Relaxed structures: Mo3SnS8

One point defect at a time was put into Mo3SnS8: S vacancy (site 1 of 4); Mo vacancy (site 1 of 2); Mo vacancy (site 2 of 2). The perfect cell has 36 atoms. Its lattice was held, and the atoms relaxed.

A neutral S vacancy (site 1 of 4) in Mo3SnS8 (P-6m2), 36-atom cell, relaxed in r2SCAN+D3(BJ) (VASP):
{"group": "P31m", "cell": {"a": 5.671, "c": 24.487}, "sites": [["Mo", "1a", 0, 0, 0.0008], ["Mo", "2b", "1/3", "2/3", 0.0008], ["Mo", "3c", 0, 0.6582, 0.2481], ["Mo", "3c", 0, 0.6667, 0.7517], ["S", "1a", 0, 0, 0.3055], ["S", "1a", 0, 0, 0.6895], ["S", "1a", 0, 0, 0.8138], ["S", "2b", "1/3", "2/3", 0.1861], ["S", "2b", "1/3", "2/3", 0.3114], ["S", "2b", "1/3", "2/3", 0.6895], ["S", "2b", "1/3", "2/3", 0.8138], ["S", "3c", 0, 0.6662, 0.5668], ["S", "3c", 0, 0.6667, 0.9386], ["S", "3c", 0, 0.6668, 0.0629], ["S", "3c", 0, 0.6674, 0.4326], ["Sn", "1a", 0, 0, 0.4999], ["Sn", "2b", "1/3", "2/3", 0.4996]]}

A neutral S vacancy (site 1 of 4) in Mo3SnS8 (P-6m2), 36-atom cell, relaxed in rev-vdW-DF2 (VASP):
{"group": "P31m", "cell": {"a": 5.674, "c": 24.411}, "sites": [["Mo", "1a", 0, 0, 0.0007], ["Mo", "2b", "1/3", "2/3", 0.0007], ["Mo", "3c", 0, 0.6583, 0.2486], ["Mo", "3c", 0, 0.6667, 0.7512], ["S", "1a", 0, 0, 0.307], ["S", "1a", 0, 0, 0.6883], ["S", "1a", 0, 0, 0.8141], ["S", "2b", "1/3", "2/3", 0.1859], ["S", "2b", "1/3", "2/3", 0.3126], ["S", "2b", "1/3", "2/3", 0.6883], ["S", "2b", "1/3", "2/3", 0.8141], ["S", "3c", 0, 0.6657, 0.5682], ["S", "3c", 0, 0.6667, 0.9379], ["S", "3c", 0, 0.6668, 0.0636], ["S", "3c", 0, 0.668, 0.431], ["Sn", "1a", 0, 0, 0.5001], ["Sn", "2b", "1/3", "2/3", 0.4994]]}

A neutral Mo vacancy (site 1 of 2) in Mo3SnS8 (P-6m2), 36-atom cell, relaxed in r2SCAN+D3(BJ) (VASP):
{"group": "P321", "cell": {"a": 5.671, "c": 24.487}, "sites": [["Mo", "2d", "1/3", "2/3", 0.9865], ["Mo", "6g", 0.0001, 0.6668, 0.7525], ["S", "2c", 0, 0, 0.1852], ["S", "2c", 0, 0, 0.3096], ["S", "2d", "1/3", "2/3", 0.1855], ["S", "2d", "1/3", "2/3", 0.3097], ["S", "2d", "1/3", "2/3", 0.6903], ["S", "2d", "1/3", "2/3", 0.8146], ["S", "6g", 0.0003, 0.6668, 0.4329], ["S", "6g", 0.0147, 0.6554, 0.0605], ["Sn", "1b", 0, 0, 0.5], ["Sn", "2d", "1/3", "2/3", 0.5001]]}

A neutral Mo vacancy (site 1 of 2) in Mo3SnS8 (P-6m2), 36-atom cell, relaxed in rev-vdW-DF2 (VASP):
{"group": "P321", "cell": {"a": 5.674, "c": 24.411}, "sites": [["Mo", "2d", "1/3", "2/3", 0.9866], ["Mo", "6g", 0.0001, 0.6668, 0.7525], ["S", "2c", 0, 0, 0.1844], ["S", "2c", 0, 0, 0.3103], ["S", "2d", "1/3", "2/3", 0.1848], ["S", "2d", "1/3", "2/3", 0.3104], ["S", "2d", "1/3", "2/3", 0.6896], ["S", "2d", "1/3", "2/3", 0.8154], ["S", "6g", 0.0001, 0.6667, 0.4314], ["S", "6g", 0.0153, 0.6583, 0.061], ["Sn", "1b", 0, 0, 0.5], ["Sn", "2d", "1/3", "2/3", 0.5]]}

A neutral Mo vacancy (site 2 of 2) in Mo3SnS8 (P-6m2), 36-atom cell, relaxed in r2SCAN+D3(BJ) (VASP):
35
Lattice="0 5.6706 0 -4.9109 -2.8353 0 0 0 24.4867" pbc="T T T"
Mo -3.279 -1.89 0.03
Mo -1.642 0.945 0.03
Mo -0.006 3.78 0.03
S -3.279 1.89 1.548
S -1.642 -0.945 1.552
S -0.006 1.89 1.556
S -4.846 1.049 4.606
S -1.767 0.954 4.606
S -3.225 3.668 4.606
Mo -1.642 -0.945 5.756
Mo -3.279 1.89 6.41
S -1.701 0.835 7.57
S -3.154 3.785 7.57
S -0.072 3.887 7.57
S -1.642 -0.945 10.568
S -3.279 1.89 10.566
S -0.006 1.89 10.561
Sn -3.28 -1.891 12.21
Sn -1.643 0.946 12.21
Sn -0.005 3.781 12.21
S -1.642 -0.945 13.857
S -3.279 1.89 13.857
S -0.006 1.89 13.853
S -3.279 -1.89 16.872
S -1.642 0.945 16.872
S -0.006 3.781 16.872
Mo -1.642 -0.945 18.395
Mo -3.279 1.89 18.395
Mo -0.006 1.89 18.395
S -3.279 -1.89 19.917
S -1.642 0.945 19.917
S -0.006 3.781 19.917
S -1.642 -0.945 22.994
S -3.279 1.89 22.994
S -0.006 1.89 22.995

A neutral Mo vacancy (site 2 of 2) in Mo3SnS8 (P-6m2), 36-atom cell, relaxed in rev-vdW-DF2 (VASP):
35
Lattice="0 5.6741 0 -4.9139 -2.8371 0 0 0 24.4109" pbc="T T T"
Mo -3.281 -1.891 0.044
Mo -1.643 0.945 0.044
Mo -0.006 3.783 0.044
S -1.644 -0.946 1.578
S -3.281 1.892 1.574
S -0.006 1.891 1.581
S -4.848 1.03 4.606
S -1.753 0.965 4.606
S -3.244 3.679 4.606
Mo -1.644 -0.946 5.77
Mo -3.281 1.892 6.402
S -1.689 0.846 7.585
S -3.172 3.794 7.585
S -0.07 3.872 7.585
S -1.644 -0.946 10.465
S -3.281 1.892 10.467
S -0.006 1.891 10.462
Sn -3.281 -1.892 12.145
Sn -1.644 0.946 12.145
Sn -0.005 3.783 12.145
S -1.644 -0.946 13.825
S -3.281 1.892 13.827
S -0.006 1.891 13.82
S -3.281 -1.891 16.795
S -1.643 0.946 16.795
S -0.006 3.783 16.795
Mo -1.644 -0.946 18.33
Mo -3.281 1.892 18.33
Mo -0.006 1.891 18.33
S -3.281 -1.891 19.865
S -1.644 0.946 19.865
S -0.006 3.783 19.865
S -1.644 -0.946 22.919
S -3.281 1.892 22.919
S -0.006 1.891 22.92
